Relaxed structures: TiTaAl4

In TiTaAl4, one Al atom in 24 (site 3 of 4) was replaced by Fe, Ga or Ge. All runs used one cell of 36 atoms, in which the atoms and the lattice relaxed.

Fe substituting for Al (site 3 of 4) in TiTaAl4 (Amm2), 1 in 24, spin-polarized, relaxed in PBE:
{"group": "Imm2", "cell": {"a": 8.006, "b": 11.73, "c": 12.213}, "sites": [["Al", "2a", 0, 0, 0.2484], ["Al", "2a", 0, 0, 0.5782], ["Al", "2b", 0, 0.5, 0.0785], ["Al", "2b", 0, 0.5, 0.4248], ["Al", "2b", 0, 0.5, 0.7474], ["Al", "4c", 0.2407, 0, 0.7535], ["Al", "4d", 0, 0.1604, 0.0722], ["Al", "4d", 0, 0.1621, 0.7519], ["Al", "4d", 0, 0.1659, 0.4251], ["Al", "4d", 0, 0.3322, 0.5796], ["Al", "4d", 0, 0.3332, 0.9239], ["Al", "4d", 0, 0.3346, 0.249], ["Al", "8e", 0.2495, 0.1671, 0.2484], ["Fe", "2a", 0, 0, 0.9151], ["Ta", "4c", 0.2491, 0.5, 0.9053], ["Ta", "8e", 0.2486, 0.3328, 0.4072], ["Ti", "4c", 0.2499, 0.5, 0.5931], ["Ti", "8e", 0.2476, 0.3334, 0.0945]]}

Ga substituting for Al (site 3 of 4) in TiTaAl4 (Amm2), 1 in 24, relaxed in PBE:
{"group": "Imm2", "cell": {"a": 8.001, "b": 11.775, "c": 12.267}, "sites": [["Al", "2a", 0, 0, 0.2484], ["Al", "2a", 0, 0, 0.5774], ["Al", "2b", 0, 0.5, 0.0779], ["Al", "2b", 0, 0.5, 0.4248], ["Al", "2b", 0, 0.5, 0.7486], ["Al", "4c", 0.249, 0.5, 0.2478], ["Al", "4d", 0, 0.1669, 0.4252], ["Al", "4d", 0, 0.167, 0.0788], ["Al", "4d", 0, 0.1671, 0.7474], ["Al", "4d", 0, 0.3332, 0.9252], ["Al", "4d", 0, 0.3333, 0.2487], ["Al", "4d", 0, 0.3336, 0.5774], ["Al", "8e", 0.25, 0.3333, 0.7489], ["Ga", "2a", 0, 0, 0.9273], ["Ta", "4c", 0.2499, 0, 0.4049], ["Ta", "8e", 0.2489, 0.1662, 0.9047], ["Ti", "4c", 0.2495, 0.5, 0.5954], ["Ti", "8e", 0.2499, 0.3329, 0.0949]]}

Ge substituting for Al (site 3 of 4) in TiTaAl4 (Amm2), 1 in 24, relaxed in PBE:
{"group": "Imm2", "cell": {"a": 7.98, "b": 11.767, "c": 12.311}, "sites": [["Al", "2a", 0, 0, 0.2518], ["Al", "2a", 0, 0, 0.5753], ["Al", "2a", 0, 0, 0.9222], ["Al", "2b", 0, 0.5, 0.4243], ["Al", "2b", 0, 0.5, 0.7493], ["Al", "4c", 0.2479, 0, 0.7547], ["Al", "4d", 0, 0.1654, 0.4239], ["Al", "4d", 0, 0.1663, 0.7497], ["Al", "4d", 0, 0.167, 0.0742], ["Al", "4d", 0, 0.3315, 0.9183], ["Al", "4d", 0, 0.3316, 0.5753], ["Al", "4d", 0, 0.3323, 0.2562], ["Al", "8e", 0.2498, 0.167, 0.2506], ["Ge", "2b", 0, 0.5, 0.0654], ["Ta", "4c", 0.2487, 0, 0.0949], ["Ta", "8e", 0.2436, 0.3363, 0.0964], ["Ti", "4c", 0.2486, 0.5, 0.9032], ["Ti", "8e", 0.249, 0.1677, 0.9057]]}
